TiNbMoAl (F-43m)

This crystal was built from TiWMoAl (F-43m; itself made from Ti2MoAl by substitution) by replacing W by Nb.

VASP relaxed the cell in PBE, with PBE PAW potentials (Al, Ti_sv, Nb_sv, Mo_sv), a 450 eV cutoff, Gaussian smearing of 0.1 eV. A copy was also relaxed with the machine-learned potential PET-OMat-S.

Computing times, on virtual CPUs of a shared server
Method | k-points | One run
PBE (VASP) | 10×10×10 | 27 s on 1 CPU
revTPSS (VASP) | 10×10×10 | 4.2 min on 2 CPUs
PET-OMat-S | n/a | under 1 s on 1 CPU
One run is the wall time to compute the 4-atom cell from scratch, at fixed geometry with those k-points, plus any analysis of its bands, orbitals and charges, which differs between methods.

The density of states is a broadened average over interpolated bands, and can be 20% or more from the value at the Fermi level itself. The orbitals' densities at the program's own Fermi level add up to more than the PBE density of states. Two such values in three are over 10% too low, and some by half. In a related crystal, the mean Fermi velocity still moved on a denser k-mesh. The Fermi velocity is from interpolated bands, which at times puts it 10 to 20% too low.

The crystal is cubic (F-43m). Its primitive cell in fractional coordinates:
a, b, c = 4.533, 4.533, 4.533 Å; α, β, γ = 60°, 60°, 60°
Al 0.5 0.5 0.5
Ti 0.25 0.25 0.25
Mo 0 0 0
Nb 0.75 0.75 0.75

At 0 K, PBE finds no imaginary vibration at the zone centre.

Property | PBE | PET-OMat-S
Formation energy (eV/atom) | −0.238 | −0.223
Volume per atom (Å³) | 16.47 | 16.54
Bulk modulus (GPa) | n/a | 160
Density of states at E_F (states/eV per atom) | 0.38 | n/a
Highest phonon at Γ (cm⁻¹) | 321 | 319
Mean Fermi velocity (10⁵ m/s) | 2.1 | n/a

It has no band gap in PBE, and the states at the Fermi level are mainly Ti d and Nb d.